Relaxed structures: Fe3Ni3P4Cl4

In Fe3Ni3P4Cl4, every Fe atom was replaced by Cu or Ga. Each began in the structure of Fe3Ni3P4Cl4, and the atoms and the lattice relaxed within its symmetry.

Ga3Ni3P4Cl4 (Imm2), held on the lattice of Fe3Ni3P4Cl4, relaxed in PBE:
{"group": "Imm2", "cell": {"a": 6.352, "b": 6.358, "c": 11.067}, "sites": [["Cl", "4c", 0.2107, 0, 0.8806], ["Cl", "4c", 0.22, 0.5, 0.8617], ["Ga", "2a", 0, 0, 0.0609], ["Ga", "4d", 0, 0.2469, 0.3717], ["Ni", "2b", 0, 0.5, 0.7015], ["Ni", "4c", 0.2082, 0, 0.6384], ["P", "4d", 0, 0.2494, 0.5837], ["P", "4d", 0, 0.3134, 0.1577]]}
